Relaxed structures: BaMnS2O8

One point defect at a time was put into BaMnS2O8: O vacancy (3-fold site); Mn-on-S antisite; H interstitial. The perfect cell has 36 atoms. Its lattice was held, and the atoms relaxed.

A neutral O vacancy (3-fold site) in BaMnS2O8 (R-3), 36-atom cell, spin-polarized, relaxed in r2SCAN:
35
Lattice="2.4765 1.4298 7.3988 -7.4294 -4.2894 0 7.4294 -4.2894 0" pbc="T T T"
Ba 2.469 -4.345 0.053
Ba -7.334 -4.241 0.1
O -0.018 -2.873 0.446
O 4.95 -2.879 0.46
O -4.648 -2.842 0.608
S -0.081 -2.883 1.928
S 4.921 -2.883 1.944
S -4.828 -2.824 2.13
O 1.617 -5.952 2.321
O -5.623 -4.104 2.411
O -0.772 -4.12 2.359
O 4.246 -4.133 2.39
O 6.315 -2.861 2.435
O 1.301 -2.828 2.445
O -0.86 -1.69 2.359
O 4.167 -1.692 2.389
Mn 0.009 -5.732 3.655
Mn 2.421 -1.41 3.671
Mn 5.015 -5.614 3.772
O 3.233 -5.486 4.931
O -3.893 -4.327 4.948
O -1.834 -3.033 4.944
O -1.731 -5.468 4.955
O 1.074 -4.35 4.996
O 3.134 -3.046 4.971
O 8.114 -3.031 4.986
O 0.713 -1.187 4.998
O 6.028 -4.292 5.1
S -2.49 -4.287 5.406
S 2.491 -4.298 5.418
S 7.467 -4.253 5.493
O -2.483 -4.274 6.894
O 2.525 -4.33 6.907
O 0.102 0.042 6.97
Ba 0.007 -2.906 7.287

A neutral O vacancy (3-fold site) in BaMnS2O8 (R-3), 36-atom cell, spin-polarized, relaxed in PBEsol:
35
Lattice="2.463 1.422 7.3676 -7.389 -4.266 0 7.389 -4.266 0" pbc="T T T"
Ba 2.457 -4.334 0.065
Ba -7.293 -4.219 0.114
O -0.017 -2.86 0.426
O 4.92 -2.862 0.44
O -4.582 -2.821 0.617
S -0.087 -2.871 1.916
S 4.89 -2.869 1.933
S -4.8 -2.808 2.142
O 1.584 -5.911 2.301
O -0.792 -4.11 2.345
O -0.865 -1.665 2.346
O -5.608 -4.1 2.396
O 4.209 -4.127 2.378
O 6.292 -2.854 2.426
O 1.302 -2.823 2.44
O 4.135 -1.671 2.381
Mn 0.006 -5.697 3.634
Mn 2.402 -1.401 3.652
Mn 5.002 -5.57 3.763
O 3.224 -5.471 4.894
O -1.714 -5.448 4.932
O -3.889 -4.297 4.919
O -1.813 -2.999 4.918
O 1.055 -4.327 4.978
O 3.127 -3.015 4.951
O 8.081 -3.001 4.953
O 0.71 -1.196 4.976
O 5.978 -4.261 5.092
S -2.479 -4.259 5.382
S 2.483 -4.278 5.393
S 7.431 -4.225 5.474
O 2.525 -4.32 6.89
O -2.474 -4.243 6.878
O 0.116 0.052 6.957
Ba 0.012 -2.897 7.24

A neutral H interstitial in BaMnS2O8 (R-3), 36-atom cell, spin-polarized, relaxed in r2SCAN:
37
Lattice="2.4765 1.4298 7.3988 -7.4294 -4.2894 0 7.4294 -4.2894 0" pbc="T T T"
O -0.015 -2.928 0.389
O 4.937 -2.82 0.41
O -4.747 -2.869 0.511
S -5.045 -2.914 1.943
S -0.027 -2.917 1.879
S 4.929 -2.845 1.903
O -5.737 -4.137 2.333
O -0.747 -4.124 2.344
O 4.25 -4.094 2.324
O 1.377 -2.929 2.34
O -0.727 -1.686 2.315
O 1.708 -5.976 2.352
O 6.333 -2.831 2.369
O 4.188 -1.652 2.37
O -3.632 -2.958 2.642
H -3.699 -3.517 3.524
Mn -0.013 -5.723 3.706
Mn 5.083 -5.583 3.699
Mn 2.423 -1.599 3.694
O -3.769 -4.252 4.767
O 3.285 -5.543 4.981
O 1.149 -4.354 5.01
O 6.078 -4.24 5.04
O -1.677 -3.051 5.021
O 3.237 -3.102 5.048
O 8.206 -3.063 5.015
O 0.741 -1.212 5.013
O -1.685 -5.493 5.063
S -2.413 -4.262 5.425
S 2.558 -4.352 5.465
S 0.059 0.018 5.478
O -2.612 -4.263 6.891
O 2.561 -4.387 6.958
O 0.066 0.009 6.968
Ba 0.092 -2.915 7.307
Ba 9.847 -2.885 7.394
Ba 4.978 -2.844 7.372

A neutral H interstitial in BaMnS2O8 (R-3), 36-atom cell, spin-polarized, relaxed in PBEsol:
37
Lattice="2.463 1.422 7.3676 -7.389 -4.266 0 7.389 -4.266 0" pbc="T T T"
Ba 7.321 -4.277 0.019
O -0.023 -2.908 0.373
O 4.895 -2.8 0.388
O -4.707 -2.862 0.487
S -5.001 -2.898 1.933
S -0.032 -2.901 1.871
S 4.893 -2.829 1.89
O 1.687 -5.928 2.319
O -5.712 -4.127 2.319
O -0.757 -4.114 2.337
O 4.214 -4.089 2.312
O 1.382 -2.916 2.329
O -0.732 -1.661 2.314
O 6.308 -2.817 2.351
O 4.148 -1.633 2.364
O -3.608 -2.934 2.644
H -3.679 -3.533 3.585
Mn 0.001 -5.698 3.679
Mn 5.05 -5.548 3.681
Mn 2.4 -1.596 3.668
O -3.748 -4.224 4.705
O -1.657 -5.479 5.041
O 3.28 -5.518 4.961
O 1.126 -4.327 4.987
O 6.039 -4.217 5.009
O 3.223 -3.062 5.026
O -1.651 -3.019 5.007
O 8.182 -3.032 4.994
O 0.756 -1.22 4.998
S 2.543 -4.322 5.444
S -2.387 -4.24 5.399
S 0.067 0.02 5.457
O 2.544 -4.357 6.945
O -2.631 -4.253 6.862
O 0.067 0.015 6.954
Ba 0.1 -2.892 7.28
Ba 4.947 -2.842 7.343
